Relaxed structures: Pb3SnSe2Te2

In Pb3SnSe2Te2, one Te atom in 8 (next to 6 Pb) was replaced by Sb or I. All runs used one cell of 32 atoms, in which the atoms and the lattice relaxed.

Sb substituting for Te (next to 6 Pb) in Pb3SnSe2Te2 (R3m), 1 in 8, relaxed in r2SCAN:
{"group": "R3m", "cell": {"a": 8.877, "c": 44.018}, "sites": [["Pb", "3a", 0, 0, 0.1273], ["Pb", "3a", 0, 0, 0.3817], ["Pb", "3a", 0, 0, 0.625], ["Pb", "9b", 0.0104, 0.5052, 0.627], ["Pb", "9b", 0.1675, 0.335, 0.4602], ["Pb", "9b", 0.1697, 0.3394, 0.7137], ["Sb", "3a", 0, 0, 0.0017], ["Se", "3a", 0, 0, 0.4974], ["Se", "3a", 0, 0, 0.752], ["Se", "9b", 0.1671, 0.3342, 0.8311], ["Se", "9b", 0.1672, 0.3343, 0.085], ["Sn", "3a", 0, 0, 0.8709], ["Sn", "9b", 0.0028, 0.5014, 0.8712], ["Te", "3a", 0, 0, 0.244], ["Te", "9b", 0.0002, 0.5001, 0.2442], ["Te", "9b", 0.1669, 0.3339, 0.3343]]}

Sb substituting for Te (next to 6 Pb) in Pb3SnSe2Te2 (R3m), 1 in 8, relaxed in PBEsol:
{"group": "R3m", "cell": {"a": 8.767, "c": 43.238}, "sites": [["Pb", "3a", 0, 0, 0.1261], ["Pb", "3a", 0, 0, 0.3806], ["Pb", "3a", 0, 0, 0.6238], ["Pb", "9b", 0.0082, 0.5041, 0.6254], ["Pb", "9b", 0.1677, 0.3354, 0.4592], ["Pb", "9b", 0.17, 0.3401, 0.7125], ["Sb", "3a", 0, 0, 0.002], ["Se", "3a", 0, 0, 0.4994], ["Se", "3a", 0, 0, 0.7532], ["Se", "9b", 0.1669, 0.3339, 0.8325], ["Se", "9b", 0.1671, 0.3341, 0.0864], ["Sn", "3a", 0, 0, 0.8695], ["Sn", "9b", 0.002, 0.501, 0.8702], ["Te", "3a", 0, 0, 0.2454], ["Te", "9b", 0.0003, 0.5001, 0.2452], ["Te", "9b", 0.1667, 0.3334, 0.3353]]}

I substituting for Te (next to 6 Pb) in Pb3SnSe2Te2 (R3m), 1 in 8, relaxed in r2SCAN:
{"group": "R3m", "cell": {"a": 8.968, "c": 43.774}, "sites": [["I", "3a", 0, 0, 0.0027], ["Pb", "3a", 0, 0, 0.1257], ["Pb", "3a", 0, 0, 0.3798], ["Pb", "3a", 0, 0, 0.6242], ["Pb", "9b", 0.0053, 0.5026, 0.1264], ["Pb", "9b", 0.0135, 0.5068, 0.382], ["Pb", "9b", 0.1719, 0.3438, 0.9546], ["Se", "3a", 0, 0, 0.4997], ["Se", "3a", 0, 0, 0.7537], ["Se", "9b", 0.167, 0.334, 0.8331], ["Se", "9b", 0.1671, 0.3342, 0.0872], ["Sn", "3a", 0, 0, 0.8696], ["Sn", "9b", 0.1675, 0.335, 0.2018], ["Te", "3a", 0, 0, 0.2451], ["Te", "9b", 0, 0.5, 0.0025], ["Te", "9b", 0.0011, 0.5005, 0.2456]]}

I substituting for Te (next to 6 Pb) in Pb3SnSe2Te2 (R3m), 1 in 8, relaxed in PBEsol:
{"group": "R3m", "cell": {"a": 8.846, "c": 43.197}, "sites": [["I", "3a", 0, 0, 0.0024], ["Pb", "3a", 0, 0, 0.126], ["Pb", "3a", 0, 0, 0.3803], ["Pb", "3a", 0, 0, 0.6242], ["Pb", "9b", 0.0037, 0.5018, 0.1266], ["Pb", "9b", 0.0113, 0.5057, 0.3821], ["Pb", "9b", 0.1722, 0.3444, 0.9551], ["Se", "3a", 0, 0, 0.4996], ["Se", "3a", 0, 0, 0.754], ["Se", "9b", 0, 0.5, 0.4996], ["Se", "9b", 0.1667, 0.3335, 0.0868], ["Sn", "3a", 0, 0, 0.8695], ["Sn", "9b", 0.168, 0.3361, 0.2021], ["Te", "3a", 0, 0, 0.2446], ["Te", "9b", 0.0003, 0.5001, 0.0022], ["Te", "9b", 0.001, 0.5005, 0.2453]]}
